Magnetic moments of HfMn6Ge6 (P6/mmm)

The starting structure is Materials Project mp-22018.

VASP relaxed the atoms and the lattice in PBE, with PBE PAW potentials (Mn_pv, Ge_d, Hf_pv), a 520 eV cutoff, Gaussian smearing of 0.1 eV and 6×6×3 k-points along the computed cell's own vectors. The spins are collinear and spin–orbit coupling is left out, so no moment has an orbital part. An atom's moment is the part within a sphere round it, so the atoms' moments needn't add up to the cell's. In a test, such moments on V to Ni lay typically 0.2 to 0.4 μB from measured ordered moments. In a test, a search of spin orders like the one below ended with antiparallel spins for three in four known antiferromagnets, and with parallel ones for seven in eight ferromagnets.

Computing times, on virtual CPUs of a shared Intel Xeon server
Method | k-points | Work | Runs | Total CPU time
PBE (VASP) | 6×6×3 | 1 cell of 13 atoms, relaxed | 5 | 3.6 h
A total includes any relaxation, mostly from another method's geometry, and further runs for band edges, spin states, other properties or references, whose cells and meshes can differ.

The PBE formation energy is against the pure elements, each relaxed by the same method, and has no fitted corrections. In a test on known compounds, such values lay typically 0.05 eV per atom from measured enthalpies, and over 0.18 in one case of ten. It doesn't show whether the crystal is stable against other compounds.

The crystal is hexagonal (P6/mmm). Its 13-atom cell in POSCAR format:
HfMn6Ge6
1.0
5.1116 0 0
-2.5558 4.4268 0
0 0 8.1246
Mn Ge Hf
6 6 1
Direct
0 0.5 0.751
0 0.5 0.249
0.5 0.5 0.249
0.5 0 0.249
0.5 0.5 0.751
0.5 0 0.751
0 0 0.6615
0.3333 0.6667 0
0.6667 0.3333 0.5
0.3333 0.6667 0.5
0 0 0.3385
0.6667 0.3333 0
0 0 0

Spin moments in μB, in the same order of atoms:
PBE: 2.12 2.12 2.12 2.12 2.12 2.12 −0.09 −0.08 −0.10 −0.10 −0.09 −0.08 −0.21

Net spin moment of the 13-atom cell: PBE gives 12.03 μB
Formation energy: PBE gives −0.278 eV/atom
Volume: PBE gives 14.14 Å³ per atom

In PBE the state given has parallel spins, and no gap or one of under 0.1 eV. Its spins started with sizes of 4 μB on Mn. The crystal was first relaxed from a start with parallel spins, and two other patterns of signs were then tried at that geometry. The first state is the one given. The nearest other had antiparallel spins that cancel, and lay 23 meV per atom of Mn above it. An order that wasn't tried may lie lower. The relaxation kept the symmetry of the atoms and their starting spins. Any distortions of under 0.02 Å were then averaged out.